Relaxed structures: In3GaSe2S2

In In3GaSe2S2, one Se atom in 8 (site 1 of 2) was replaced by As or Te. All runs used one cell of 32 atoms, in which the atoms and the lattice relaxed.

In3GaSe2S2 (P3m1), relaxed in PBE+D3(BJ) (VASP):
{"group": "P3m1", "cell": {"a": 3.881, "c": 16.326}, "sites": [["Ga", "1a", 0, 0, 0.3377], ["In", "1a", 0, 0, 0.1768], ["In", "1c", "2/3", "1/3", 0.6663], ["In", "1c", "2/3", "1/3", 0.8371], ["S", "1a", 0, 0, 0.9099], ["S", "1c", "2/3", "1/3", 0.3966], ["Se", "1a", 0, 0, 0.5824], ["Se", "1c", "2/3", "1/3", 0.0932]]}

As substituting for Se (site 1 of 2) in In3GaSe2S2 (P3m1), 1 in 8, relaxed in PBE+D3(BJ) (VASP):
{"group": "P3m1", "cell": {"a": 7.769, "c": 16.176}, "sites": [["As", "1a", 0, 0, 0.4291], ["Ga", "1a", 0, 0, 0.6604], ["Ga", "3d", 0, 0.5, 0.6607], ["In", "1a", 0, 0, 0.8229], ["In", "1b", "1/3", "2/3", 0.1622], ["In", "1b", "1/3", "2/3", 0.3349], ["In", "3d", 0, 0.5, 0.8234], ["In", "3d", 0.3174, 0.1587, 0.3356], ["In", "3d", 0.334, 0.167, 0.163], ["S", "1a", 0, 0, 0.0891], ["S", "1b", "1/3", "2/3", 0.602], ["S", "3d", 0.0002, 0.5001, 0.0888], ["S", "3d", 0.3335, 0.1667, 0.602], ["Se", "1b", "1/3", "2/3", 0.9075], ["Se", "3d", 0.333, 0.1665, 0.9072], ["Se", "3d", 0.5013, 0.0026, 0.4167]]}

Te substituting for Se (site 1 of 2) in In3GaSe2S2 (P3m1), 1 in 8, relaxed in PBE+D3(BJ) (VASP):
{"group": "P3m1", "cell": {"a": 7.796, "c": 16.424}, "sites": [["Ga", "1a", 0, 0, 0.6653], ["Ga", "3d", 0.001, 0.5005, 0.6645], ["In", "1a", 0, 0, 0.8252], ["In", "1b", "1/3", "2/3", 0.1618], ["In", "1b", "1/3", "2/3", 0.3318], ["In", "3d", 0.001, 0.5005, 0.8245], ["In", "3d", 0.334, 0.167, 0.1602], ["In", "3d", 0.3359, 0.1679, 0.3299], ["S", "1a", 0, 0, 0.089], ["S", "1b", "1/3", "2/3", 0.6053], ["S", "3d", 0.0011, 0.5005, 0.0888], ["S", "3d", 0.3339, 0.1669, 0.607], ["Se", "1b", "1/3", "2/3", 0.9076], ["Se", "3d", 0.334, 0.167, 0.9069], ["Se", "3d", 0.5006, 0.0012, 0.4134], ["Te", "1a", 0, 0, 0.4284]]}
